Relaxed structures: SnSi4Ge5

A uniaxial stress strained SnSi4Ge5 along [001]. Positive strain is tensile. The atoms and the rest of the lattice relaxed, so that the only stress is the imposed one.

SnSi4Ge5 (I-4m2), -1% uniaxial strain along [001], relaxed in PBEsol (VASP):
{"group": "I-4m2", "cell": {"a": 4.006, "c": 27.972}, "sites": [["Ge", "2d", 0, 0.5, 0.75], ["Ge", "4f", 0, 0.5, 0.1536], ["Ge", "4f", 0, 0.5, 0.558], ["Si", "4e", 0, 0, 0.1054], ["Si", "4e", 0, 0, 0.2982], ["Sn", "2b", 0, 0, 0.5]]}

SnSi4Ge5 (I-4m2), +1% uniaxial strain along [001], relaxed in PBEsol (VASP):
{"group": "I-4m2", "cell": {"a": 3.983, "c": 28.537}, "sites": [["Ge", "2d", 0, 0.5, 0.75], ["Ge", "4f", 0, 0.5, 0.1536], ["Ge", "4f", 0, 0.5, 0.5579], ["Si", "4e", 0, 0, 0.1053], ["Si", "4e", 0, 0, 0.2982], ["Sn", "2b", 0, 0, 0.5]]}

SnSi4Ge5 (I-4m2), +2% uniaxial strain along [001], relaxed in PBEsol (VASP):
{"group": "I-4m2", "cell": {"a": 3.972, "c": 28.819}, "sites": [["Ge", "2d", 0, 0.5, 0.75], ["Ge", "4f", 0, 0.5, 0.1536], ["Ge", "4f", 0, 0.5, 0.5578], ["Si", "4e", 0, 0, 0.1053], ["Si", "4e", 0, 0, 0.2982], ["Sn", "2b", 0, 0, 0.5]]}

SnSi4Ge5 (I-4m2), +2% uniaxial strain along [001], other dimensions held, relaxed in PBEsol (VASP):
{"group": "I-4m2", "cell": {"a": 3.994, "c": 28.819}, "sites": [["Ge", "2d", 0, 0.5, 0.75], ["Ge", "4f", 0, 0.5, 0.1536], ["Ge", "4f", 0, 0.5, 0.5578], ["Si", "4e", 0, 0, 0.1053], ["Si", "4e", 0, 0, 0.2982], ["Sn", "2b", 0, 0, 0.5]]}
